Relaxed structures: PdNiSi2

Films of PdNiSi2 with (010) faces were cut to different thicknesses. Each has the bulk's composition, and bare surfaces. Indices refer to the conventional cell of the ordered crystal (P21/m). The in-plane lattice was held at the bulk's, and all atoms relaxed.

PdNiSi2 (P21/m), relaxed in LDA:
{"group": "P2_1/m", "cell": {"a": 5.307, "b": 3.374, "c": 5.778, "beta": 90.43}, "sites": [["Ni", "2e", 0.0082, 0.25, 0.8108], ["Pd", "2e", 0.4954, 0.75, 0.3057], ["Si", "2e", 0.1607, 0.25, 0.4182], ["Si", "2e", 0.2959, 0.75, 0.9208]]}

The (010) surface of PdNiSi2 (P21/m), 5.1 Å film, relaxed in LDA:
12
Lattice="5.7783 -0.0001 0 -0.0394 5.3068 0 0 0 16.3737" pbc="T T F"
Pd 3.987 2.718 6.538
Si 2.57 0.806 6.635
Si 0.347 3.755 6.615
Ni 4.668 0.049 6.858
Si 5.307 1.685 8.187
Pd 1.732 2.585 8.187
Si 3.249 4.315 8.187
Ni 1.038 5.295 8.187
Ni 4.668 0.049 9.516
Si 2.57 0.806 9.739
Pd 3.987 2.718 9.835
Si 0.347 3.755 9.759

The (010) surface of PdNiSi2 (P21/m), 6.7 Å film, relaxed in LDA:
16
Lattice="5.7783 -0.0001 0 -0.0394 5.3068 0 0 0 18.0605" pbc="T T F"
Si 2.558 0.81 6.6
Pd 4.012 2.72 6.574
Si 0.365 3.75 6.571
Ni 4.674 0.049 6.783
Si 5.314 1.612 8.189
Pd 1.74 2.62 8.151
Si 3.308 4.389 8.216
Ni 1.059 5.275 8.196
Si 2.431 0.918 9.845
Ni 4.68 0.032 9.865
Pd 3.999 2.687 9.909
Si 0.425 3.695 9.871
Ni 1.065 5.257 11.277
Si 5.374 1.557 11.489
Pd 1.727 2.587 11.486
Si 3.181 4.497 11.46

The (010) surface of PdNiSi2 (P21/m), 8.4 Å film, relaxed in LDA:
20
Lattice="5.7783 -0.0001 0 -0.0394 5.3068 0 0 0 19.7473" pbc="T T F"
Si 2.558 0.828 6.567
Pd 3.988 2.718 6.588
Si 0.339 3.728 6.606
Ni 4.674 0.052 6.748
Si 5.314 1.595 8.171
Pd 1.727 2.62 8.197
Si 3.303 4.408 8.195
Ni 1.066 5.276 8.177
Ni 4.671 0.044 9.874
Si 2.402 0.843 9.874
Pd 3.988 2.671 9.874
Si 0.427 3.758 9.874
Si 5.314 1.595 11.577
Pd 1.727 2.62 11.55
Si 3.303 4.408 11.553
Ni 1.066 5.276 11.57
Ni 4.674 0.052 12.999
Si 0.339 3.728 13.142
Si 2.558 0.828 13.181
Pd 3.988 2.718 13.16

The (010) surface of PdNiSi2 (P21/m), 10.1 Å film, relaxed in LDA:
24
Lattice="5.7783 -0.0001 0 -0.0394 5.3068 0 0 0 21.4342" pbc="T T F"
Si 2.564 0.822 6.563
Pd 3.998 2.718 6.579
Si 0.367 3.727 6.583
Ni 4.69 0.05 6.76
Si 5.315 1.611 8.177
Pd 1.742 2.62 8.205
Si 3.315 4.403 8.196
Ni 1.069 5.281 8.183
Ni 4.678 0.052 9.879
Si 2.412 0.845 9.864
Pd 3.996 2.68 9.905
Si 0.421 3.752 9.855
Pd 1.743 2.627 11.529
Si 5.318 1.555 11.579
Si 3.327 4.461 11.57
Ni 1.061 5.255 11.555
Si 2.424 0.904 13.238
Pd 3.997 2.687 13.229
Ni 4.67 0.025 13.252
Si 0.424 3.696 13.257
Ni 1.049 5.257 14.674
Si 5.372 1.579 14.852
Pd 1.741 2.588 14.855
Si 3.175 4.485 14.872
